Relaxed structures: HfAl

The outermost plane of Al on both faces of a (11-20) film of HfAl was replaced by Mg, Mn or Lu. The film has 10 atoms in its cell. They relaxed, at the in-plane lattice that an earlier step gave it.

A (11-20) film of HfAl, about 8 Å thick, relaxed in PBE:
10
Lattice="4.8496 0 0 0 5.3038 0 0 0 19.1243" pbc="T T F"
Hf 2.425 0.95 6.606
Al 0 2.553 6.841
Hf 2.425 3.556 8.084
Al 0 5.272 8.064
Hf 2.425 0.946 9.562
Al 0 2.679 9.562
Hf 2.425 3.556 11.04
Al 0 5.272 11.06
Al 0 2.553 12.284
Hf 2.425 0.95 12.518

A (11-20) film of HfAl, about 8 Å thick, with Mg for the outermost Al, relaxed in PBE:
10
Lattice="4.8496 0 0 0 5.3038 0 0 0 18.9115" pbc="T T F"
Mg 0 2.855 6.26
Hf 2.425 0.791 6.545
Al 0 0.002 8.007
Hf 2.425 3.475 8.006
Hf 2.425 0.874 9.456
Al 0 2.561 9.456
Al 0 0.002 10.905
Hf 2.425 3.475 10.906
Hf 2.425 0.791 12.367
Mg 0 2.855 12.651

A (11-20) film of HfAl, about 8 Å thick, with Mn for the outermost Al, spin-polarized, relaxed in PBE:
10
Lattice="4.8496 0 0 0 5.3038 0 0 0 18.9115" pbc="T T F"
Hf 2.425 0.972 6.478
Mn 0 2.418 6.998
Al 0 5.247 7.845
Hf 2.425 3.568 7.877
Hf 2.425 1.022 9.456
Al 0 2.854 9.456
Hf 2.425 3.568 11.034
Al 0 5.247 11.066
Mn 0 2.418 11.913
Hf 2.425 0.972 12.433

A (11-20) film of HfAl, about 8 Å thick, with Lu for the outermost Al, relaxed in PBE:
10
Lattice="4.8496 0 0 0 5.3038 0 0 0 18.9115" pbc="T T F"
Lu 0 2.898 6.196
Hf 2.425 0.678 6.504
Al 0 0.06 7.953
Hf 2.425 3.456 8.032
Hf 2.425 0.86 9.456
Al 0 2.635 9.456
Hf 2.425 3.456 10.879
Al 0 0.06 10.958
Hf 2.425 0.678 12.408
Lu 0 2.898 12.716
